Computed properties of AgMgZn (Cmcm)

This crystal was built from AgZn2 (P63/mmc) by replacing 50% of the Zn by Mg in an ordered pattern.

Method
r2SCAN: meta-GGA DFT (our DFT code), gave the structure
PBEsol: plane-wave DFT (our DFT code), relaxed for itself
PET-OMAD-S: machine-learned potential, relaxed for itself
LDA: plane-wave DFT (VASP), relaxed for itself

Computing times, on virtual CPUs of a shared Intel Xeon (Granite Rapids) server
Method | k-points | One run
r2SCAN (our DFT code) | 7×7×4 | 3 min on 2 CPUs
r2SCAN (VASP) | 7×7×4 | not given
PBEsol (our DFT code) | 7×7×4 | 3 min on 1 CPU
LDA (VASP) | 7×7×4 | not given
r2SCAN (our DFT code, second run) | 7×7×4 | 3.2 min on 1 CPU
PET-OMAD-S | n/a | under 1 s on 1 CPU
One run is the wall time to compute the 12-atom cell from scratch, at fixed geometry with those k-points, plus any analysis of its bands, orbitals and charges, which differs between methods.

The cell's proportions changed by 29% as it relaxed. A machine-learned potential finds that this structure, once disturbed, distorts and gains at least 120 meV per atom. The density of states is a broadened average over interpolated bands, and can be 20% or more from the value at the Fermi level itself.

Structure
Orthorhombic, Cmcm (No. 63), with a = 6.299 Å, b = 8.755 Å, c = 7.739 Å
Zn 4a (0, 0, 0), 4c (0, 0.171, 1/4)
Mg 8g (0.230, 0.422, 1/4)
Ag 8f (0, 0.674, 0.062)

Properties
Formation energy (eV/atom): r2SCAN gives 0.018, PBEsol gives 0.000, PET-OMAD-S gives −0.008, LDA gives −0.011
Volume per atom (Å³): r2SCAN gives 17.78, PBEsol gives 17.42, PET-OMAD-S gives 17.21, LDA gives 16.71
Density of states within 0.4 eV of E_F (states/eV per atom): r2SCAN gives 0.27, PBEsol gives 0.28, LDA gives 0.27

It has no band gap in r2SCAN.

Stability
At 0 K, r2SCAN finds it unstable, with imaginary vibration at the zone centre (down to 76i cm⁻¹).